Relaxed structures: GaB2N2As

In GaB2N2As, every As atom was replaced by P or Sb. Each began in the structure of GaB2N2As, and the atoms and the lattice relaxed within its symmetry.

GaB2N2P (Fmm2), unstable to distortion according to a learned potential, relaxed in rev-vdW-DF2 (VASP):
{"group": "Fmm2", "cell": {"a": 6.201, "b": 9.214, "c": 4.999}, "sites": [["B", "8c", 0, 0.1927, 0.8572], ["Ga", "4a", 0, 0, 0.2742], ["N", "8c", 0, 0.1966, 0.1495], ["P", "4a", 0, 0, 0.7122]]}

GaB2N2Sb (Fmm2), unstable to distortion according to a learned potential, relaxed in rev-vdW-DF2 (VASP) (doubtful: it relaxed to a cell whose proportions differ from the given one's by over 8%):
{"group": "Fmm2", "cell": {"a": 6.133, "b": 11.279, "c": 5.11}, "sites": [["B", "8c", 0, 0.2194, 0.8738], ["Ga", "4a", 0, 0, 0.2327], ["N", "8c", 0, 0.2162, 0.144], ["Sb", "4a", 0, 0, 0.7315]]}

GaB2N2Sb (Fmm2), held on the lattice of GaB2N2As, relaxed in r2SCAN+rVV10 (VASP):
{"group": "Fmm2", "cell": {"a": 6.227, "b": 9.44, "c": 5.016}, "sites": [["B", "8c", 0, 0.2051, 0.8749], ["Ga", "4a", 0, 0, 0.2313], ["N", "8c", 0, 0.1978, 0.1599], ["Sb", "4a", 0, 0, 0.699]]}

GaB2N2Sb (Fmm2), held on the lattice of GaB2N2As, relaxed in rev-vdW-DF2 (VASP):
{"group": "Fmm2", "cell": {"a": 6.21, "b": 9.501, "c": 5.04}, "sites": [["B", "8c", 0, 0.2055, 0.8745], ["Ga", "4a", 0, 0, 0.2322], ["N", "8c", 0, 0.1982, 0.1592], ["Sb", "4a", 0, 0, 0.7002]]}
